Relaxed structures: SnHfO3

In a sheet of SnHfO3, a fraction x of the Sn atoms was replaced by Ge. Every composition used one cell of 10 atoms with 2 of these sites, and the atoms and the in-plane lattice relaxed.

A sheet of SnHfO3, relaxed in r2SCAN (VASP):
10
Lattice="5.3713 0 0 -2.6856 4.6517 0 0 0 17.4142" pbc="T T F"
Sn 0 0 6.502
O 3.519 0 7.611
O 0.926 1.604 7.611
O -1.759 3.047 7.611
Hf 2.686 1.551 8.707
Hf 0 3.101 8.707
O 1.852 0 9.804
O -0.926 1.604 9.804
O 1.759 3.047 9.804
Sn 0 0 10.912

A sheet of SnHfO3, relaxed in PBEsol (Quantum ESPRESSO):
10
Lattice="5.3976 0 0 -2.6988 4.6745 0 0 0 17.4142" pbc="T T F"
Sn 0 0 6.526
O 3.528 0 7.607
O 0.935 1.62 7.607
O -1.764 3.055 7.607
Hf 2.699 1.558 8.707
Hf 0 3.116 8.707
O 1.87 0 9.807
O -0.935 1.62 9.807
O 1.764 3.055 9.807
Sn 0 0 10.888

A sheet of SnHfO3, relaxed in optB88-vdW (CP2K):
10
Lattice="5.4044 0 0 -2.7022 4.6804 0 0 0 17.4142" pbc="T T F"
Sn 0 0 6.481
O 3.509 0 7.606
O 0.948 1.642 7.606
O -1.754 3.039 7.606
Hf 2.702 1.56 8.707
Hf 0 3.12 8.707
O 1.896 0 9.808
O -0.948 1.642 9.808
O 1.754 3.039 9.808
Sn 0 0 10.933

A sheet of SnGeHf2O6, relaxed in r2SCAN (VASP):
10
Lattice="5.3247 0 0 -2.6623 4.6113 0 0 0 17.3624" pbc="T T F"
Sn 0 0 6.497
O 3.467 0 7.599
O 0.929 1.609 7.599
O -1.733 3.002 7.599
Hf 2.662 1.537 8.718
Hf 0 3.074 8.718
O 1.736 0 9.779
O -0.868 1.503 9.779
O 1.794 3.108 9.779
Ge 0 0 10.744

A sheet of SnGeHf2O6, relaxed in PBEsol (Quantum ESPRESSO):
10
Lattice="5.3514 0 0 -2.6757 4.6345 0 0 0 17.3624" pbc="T T F"
Sn 0 0 6.521
O 3.475 0 7.595
O 0.938 1.625 7.595
O -1.737 3.009 7.595
Hf 2.676 1.545 8.717
Hf 0 3.09 8.717
O 1.754 0 9.781
O -0.877 1.519 9.781
O 1.799 3.116 9.781
Ge 0 0 10.729

A sheet of SnGeHf2O6, relaxed in optB88-vdW (CP2K):
10
Lattice="5.3609 0 0 -2.6805 4.6427 0 0 0 17.3624" pbc="T T F"
Sn 0 0 6.478
O 3.46 0 7.598
O 0.95 1.646 7.598
O -1.73 2.997 7.598
Hf 2.68 1.548 8.717
Hf 0 3.095 8.717
O 1.782 0 9.782
O -0.891 1.543 9.782
O 1.79 3.1 9.782
Ge 0 0 10.762

A sheet of GeHfO3, relaxed in r2SCAN (VASP):
10
Lattice="5.274 0 0 -2.637 4.5675 0 0 0 17.2995" pbc="T T F"
Ge 0 0 6.6
O 3.535 0 7.563
O 0.87 1.506 7.563
O -1.767 3.061 7.563
Hf 2.637 1.522 8.65
Hf 0 3.045 8.65
O 1.739 0 9.737
O -0.87 1.506 9.737
O 1.767 3.061 9.737
Ge 0 0 10.699

A sheet of GeHfO3, relaxed in PBEsol (Quantum ESPRESSO):
10
Lattice="5.3026 0 0 -2.6513 4.5922 0 0 0 17.2995" pbc="T T F"
Ge 0 0 6.617
O 3.544 0 7.56
O 0.879 1.523 7.56
O -1.772 3.07 7.56
Hf 2.651 1.531 8.65
Hf 0 3.061 8.65
O 1.758 0 9.74
O -0.879 1.523 9.74
O 1.772 3.07 9.74
Ge 0 0 10.683

A sheet of GeHfO3, relaxed in optB88-vdW (CP2K):
10
Lattice="5.3125 0 0 -2.6563 4.6008 0 0 0 17.2995" pbc="T T F"
Ge 0 0 6.584
O 3.526 0 7.559
O 0.893 1.548 7.559
O -1.763 3.053 7.559
Hf 2.656 1.534 8.65
Hf 0 3.067 8.65
O 1.787 0 9.74
O -0.893 1.548 9.74
O 1.763 3.053 9.74
Ge 0 0 10.715
